Relaxed structures: Ru2Ni4AlGe5

In Ru2Ni4AlGe5, every Ru atom was replaced by Co, Rh or Pt. Each began in the structure of Ru2Ni4AlGe5, and the atoms and the lattice relaxed within its symmetry.

Ru2Ni4AlGe5 (I4/mmm), relaxed in r2SCAN+rVV10:
{"group": "I4/mmm", "cell": {"a": 4.217, "c": 17.019}, "sites": [["Al", "2a", 0, 0, 0], ["Ge", "2b", 0, 0, 0.5], ["Ge", "4e", 0, 0, 0.1593], ["Ge", "4e", 0, 0, 0.3372], ["Ni", "8g", 0, 0.5, 0.0812], ["Ru", "4d", 0, 0.5, 0.25]]}

Ru2Ni4AlGe5 (I4/mmm), relaxed in HSE06:
{"group": "I4/mmm", "cell": {"a": 4.208, "c": 17.092}, "sites": [["Al", "2a", 0, 0, 0], ["Ge", "2b", 0, 0, 0.5], ["Ge", "4e", 0, 0, 0.1599], ["Ge", "4e", 0, 0, 0.3371], ["Ni", "8g", 0, 0.5, 0.0817], ["Ru", "4d", 0, 0.5, 0.25]]}

Co2Ni4AlGe5 (I4/mmm), spin-polarized, relaxed in PBEsol:
{"group": "I4/mmm", "cell": {"a": 4.081, "c": 17.41}, "sites": [["Al", "2a", 0, 0, 0], ["Co", "4d", 0, 0.5, 0.25], ["Ge", "2b", 0, 0, 0.5], ["Ge", "4e", 0, 0, 0.1656], ["Ge", "4e", 0, 0, 0.3312], ["Ni", "8g", 0, 0.5, 0.0832]]}

Co2Ni4AlGe5 (I4/mmm), spin-polarized, relaxed in r2SCAN+rVV10:
{"group": "I4/mmm", "cell": {"a": 4.078, "c": 17.439}, "sites": [["Al", "2a", 0, 0, 0], ["Co", "4d", 0, 0.5, 0.25], ["Ge", "2b", 0, 0, 0.5], ["Ge", "4e", 0, 0, 0.1645], ["Ge", "4e", 0, 0, 0.3324], ["Ni", "8g", 0, 0.5, 0.0832]]}

Co2Ni4AlGe5 (I4/mmm), spin-polarized, relaxed in HSE06:
{"group": "I4/mmm", "cell": {"a": 4.108, "c": 17.341}, "sites": [["Al", "2a", 0, 0, 0], ["Co", "4d", 0, 0.5, 0.25], ["Ge", "2b", 0, 0, 0.5], ["Ge", "4e", 0, 0, 0.1647], ["Ge", "4e", 0, 0, 0.3327], ["Ni", "8g", 0, 0.5, 0.0839]]}

Rh2Ni4AlGe5 (I4/mmm), relaxed in PBEsol:
{"group": "I4/mmm", "cell": {"a": 4.203, "c": 17.412}, "sites": [["Al", "2a", 0, 0, 0], ["Ge", "2b", 0, 0, 0.5], ["Ge", "4e", 0, 0, 0.1585], ["Ge", "4e", 0, 0, 0.3383], ["Ni", "8g", 0, 0.5, 0.08], ["Rh", "4d", 0, 0.5, 0.25]]}

Rh2Ni4AlGe5 (I4/mmm), relaxed in r2SCAN+rVV10:
{"group": "I4/mmm", "cell": {"a": 4.2, "c": 17.382}, "sites": [["Al", "2a", 0, 0, 0], ["Ge", "2b", 0, 0, 0.5], ["Ge", "4e", 0, 0, 0.1578], ["Ge", "4e", 0, 0, 0.3386], ["Ni", "8g", 0, 0.5, 0.0801], ["Rh", "4d", 0, 0.5, 0.25]]}

Rh2Ni4AlGe5 (I4/mmm), relaxed in HSE06:
{"group": "I4/mmm", "cell": {"a": 4.211, "c": 17.319}, "sites": [["Al", "2a", 0, 0, 0], ["Ge", "2b", 0, 0, 0.5], ["Ge", "4e", 0, 0, 0.159], ["Ge", "4e", 0, 0, 0.338], ["Ni", "8g", 0, 0.5, 0.0803], ["Rh", "4d", 0, 0.5, 0.25]]}

Pt2Ni4AlGe5 (I4/mmm), unstable to distortion according to a learned potential, relaxed in PBEsol:
{"group": "I4/mmm", "cell": {"a": 4.185, "c": 18.298}, "sites": [["Al", "2a", 0, 0, 0], ["Ge", "2b", 0, 0, 0.5], ["Ge", "4e", 0, 0, 0.1549], ["Ge", "4e", 0, 0, 0.3431], ["Ni", "8g", 0, 0.5, 0.0747], ["Pt", "4d", 0, 0.5, 0.25]]}

Pt2Ni4AlGe5 (I4/mmm), unstable to distortion according to a learned potential, relaxed in r2SCAN+rVV10:
{"group": "I4/mmm", "cell": {"a": 4.173, "c": 18.333}, "sites": [["Al", "2a", 0, 0, 0], ["Ge", "2b", 0, 0, 0.5], ["Ge", "4e", 0, 0, 0.154], ["Ge", "4e", 0, 0, 0.3437], ["Ni", "8g", 0, 0.5, 0.0749], ["Pt", "4d", 0, 0.5, 0.25]]}

Pt2Ni4AlGe5 (I4/mmm), unstable to distortion according to a learned potential, relaxed in HSE06:
{"group": "I4/mmm", "cell": {"a": 4.19, "c": 18.281}, "sites": [["Al", "2a", 0, 0, 0], ["Ge", "2b", 0, 0, 0.5], ["Ge", "4e", 0, 0, 0.1552], ["Ge", "4e", 0, 0, 0.3437], ["Ni", "8g", 0, 0.5, 0.0749], ["Pt", "4d", 0, 0.5, 0.25]]}
